Monoclinic HfZr4C2N3 from first principles

The starting structure is that of ZrN (Fm-3m), with 2/5 of the N replaced by C and 1/5 of the Zr replaced by Hf in one ordered arrangement.

PBE: plane-wave DFT, gave the structure
PET-MAD-S 1.6: machine-learned potential, relaxed for itself

Computing times, on virtual CPUs of a shared Intel Xeon (Granite Rapids) server
Method | k-points | One run
PBE | 10×10×10 | 5.2 min on 2 CPUs
r2SCAN | 10×10×10 | 4.9 min on 2 CPUs
PET-MAD-S 1.6 | n/a | under 1 s on 1 CPU
One run is the wall time to compute the 10-atom cell from scratch, at fixed geometry with those k-points, plus any analysis of its bands, orbitals and charges, which differs between methods.

The density of states is a broadened average over interpolated bands, and can be 20% or more from the value at the Fermi level itself. The formation energy's elemental references include diamond-cubic C. The k-mesh alone can make changes of about 3% in the density of states, so its trend here is hardly resolved.

Property | PBE | PET-MAD-S 1.6
Formation energy (eV/atom) | −1.456 | −1.677
Volume per atom (Å³) | 12.43 | 12.42
Bulk modulus (GPa) | n/a | 213
Density of states at E_F (states/eV per atom) | 0.25 | n/a

It has no band gap in PBE, and the states at the Fermi level are mainly Zr d.

At 0 K, PET-MAD-S 1.6 finds no imaginary vibration in a supercell of 80 atoms.

The crystal is monoclinic (Cm). Its primitive cell in POSCAR format:
HfZr4C2N3
1.0
0.9456 -3.1367 0
4.73 3.1367 0
0.9362 1.9931 6.9824
C N Zr Hf
2 3 4 1
Direct
0.8001 0.4018 0.1985
0.3985 0.194 0.6031
0.9972 0.0001 0.9943
0.6017 0.7995 0.404
0.2027 0.6049 0.8004
0.2012 0.1036 0.2988
0.9974 0.4949 0.4999
0.6004 0.3004 0.9004
0.4008 0.6981 0.1034
0.7999 0.9026 0.6973